Relaxed structures: NbCo2

The amount of Mn in strained NbCo2 was varied, by putting it in place of one Co atom in cells of 24 and 6 atoms. In each cell the atoms and the lattice normal to the strained plane relaxed.

NbCo2 (I41/amd), under -1% of biaxial strain in the (001) plane, relaxed in PBE (VASP):
{"group": "I4_1/amd", "origin": 2, "cell": {"a": 4.703, "c": 6.788}, "sites": [["Co", "8c", 0, 0, 0], ["Nb", "4b", 0, 0.25, 0.375]]}

Mn substituting for Co in NbCo2 (I41/amd), under -1% of biaxial strain in the (001) plane, 6.25% Mn, spin-polarized, relaxed in PBE (VASP):
{"group": "C2/m", "cell": {"a": 9.406, "b": 9.406, "c": 8.263, "beta": 124.46}, "sites": [["Co", "2b", 0, 0.5, 0], ["Co", "4f", 0.25, 0.25, 0.5], ["Co", "4h", 0, 0.2526, 0.5], ["Co", "4i", 0.2499, 0, 0.0036], ["Co", "8j", 0.0006, 0.1253, 0.2487], ["Co", "8j", 0.0014, 0.3749, 0.2505], ["Mn", "2a", 0, 0, 0], ["Nb", "4i", 0.1854, 0, 0.6186], ["Nb", "4i", 0.1855, 0.5, 0.6276], ["Nb", "8j", 0.1892, 0.2554, 0.127]]}

Mn substituting for Co in NbCo2 (I41/amd), under -1% of biaxial strain in the (001) plane, 25% Mn, spin-polarized, relaxed in PBE (VASP):
6
Lattice="4.703 0 0.0399 0 -4.703 0 -2.3803 2.3515 -3.4527" pbc="T T T"
Mn -1.197 0 -2.585
Co 1.154 0 -2.565
Nb -0.024 -2.352 -1.71
Co 2.344 -3.527 -0.838
Co 2.344 -1.176 -0.838
Nb 0.01 0 -0.006
